CoNi3Ge2 (P3m1)

This crystal was derived from PtNi3Ge2 (P3m1; itself made from Ni2Ge by substitution) by replacing Pt by Co.

The geometry is from PBEsol (GPAW, 650 eV cutoff) under symmetry constraints. Values from the machine-learned potential PET-OMat-S follow a separate relaxation.

Computing times, on virtual CPUs of a shared Intel Xeon server
Method | k-points | One run
PBEsol (GPAW) | 9×9×3 | 2.5 min on 8 CPUs
r2SCAN (VASP) | 9×9×3 | not given
PET-OMat-S | n/a | under 1 s on 1 CPU
One run is the wall time to compute the 12-atom cell from scratch, at fixed geometry with those k-points, plus any analysis of its bands, orbitals and charges, which differs between methods.

The properties listed below are for a state with no moment on Co or Ni. The density of states is a broadened average over interpolated bands, and can be 20% or more from the value at the Fermi level itself.

Trigonal, P3m1 (No. 156), with a = 3.968 Å, c = 10.016 Å
Ni 1a (0, 0, 0.1267), 1c (2/3, 1/3, 0.3684), 1b (1/3, 2/3, 0.0001), 1b (1/3, 2/3, 0.2497), 1c (2/3, 1/3, 0.8750), 1b (1/3, 2/3, 0.7508)
Ge 1a (0, 0, 0.3849), 1c (2/3, 1/3, 0.1232), 1a (0, 0, 0.8725), 1c (2/3, 1/3, 0.6185)
Co 1a (0, 0, 0.6298), 1b (1/3, 2/3, 0.5003)

At 0 K, PET-OMat-S finds it unstable, with imaginary vibration in a supercell of 48 atoms (down to 44i cm⁻¹).

Property | PBEsol | PET-OMat-S
Formation energy (eV/atom) | −0.294 | −0.231
Volume per atom (Å³) | 11.38 | 11.78
Bulk modulus (GPa) | n/a | 180
Density of states within 0.4 eV of E_F (states/eV per atom) | 0.69 | n/a

It has no band gap in PBEsol, and the states at the Fermi level are mainly Ni d and Co d.